Crystal record: Pt4Ni4GeSi7 (Pm)

The starting structure is that of NiSi (Pnma), with 1/8 of the Si replaced by Ge and 1/2 of the Ni replaced by Pt in one ordered arrangement.

The geometry is from PBE (VASP, 500 eV cutoff) under symmetry constraints. Values from the machine-learned potential SevenNet-0 follow a separate relaxation.

Computing times, on virtual CPUs of a shared server
Method | k-points | One run
PBE (VASP) | 4×8×4 | 3.4 min on 6 CPUs
r2SCAN (VASP) | 4×8×4 | 5.5 min on 16 CPUs
SevenNet-0 | n/a | under 1 s on 1 CPU
One run is the wall time to compute the 16-atom cell from scratch, at fixed geometry with those k-points, plus any analysis of its bands, orbitals and charges, which differs between methods.

The density of states is a broadened average over interpolated bands, and can be 20% or more from the value at the Fermi level itself. The properties listed below are for a state with no moment on Ni.

Formation energy (eV/atom): PBE gives −0.567, SevenNet-0 gives −0.579
Volume per atom (Å³): PBE gives 14.02, SevenNet-0 gives 14.04
Bulk modulus (GPa): SevenNet-0 gives 163
Density of states within 0.4 eV of E_F (states/eV per atom): PBE gives 0.32

It has no band gap in PBE.

At 0 K, SevenNet-0 finds no imaginary vibration in a supercell of 64 atoms.

Monoclinic, Pm (No. 6), with a = 7.989 Å, b = 3.517 Å, c = 8.022 Å, β = 95.5°
Si 1b (0.107, 1/2, 0.689), 1a (0.892, 0, 0.310), 1b (0.709, 1/2, 0.628), 1a (0.291, 0, 0.379), 1b (0.611, 1/2, 0.191), 1a (0.390, 0, 0.810), 1a (0.788, 0, 0.872)
Ni 1a (0.903, 0, 0.596), 1b (0.091, 1/2, 0.406), 1a (0.419, 0, 0.096), 1b (0.593, 1/2, 0.901)
Ge 1b (0.214, 1/2, 0.127)
Pt 1a (0.601, 0, 0.402), 1b (0.399, 1/2, 0.599), 1a (0.096, 0, 0.895), 1b (0.896, 1/2, 0.099)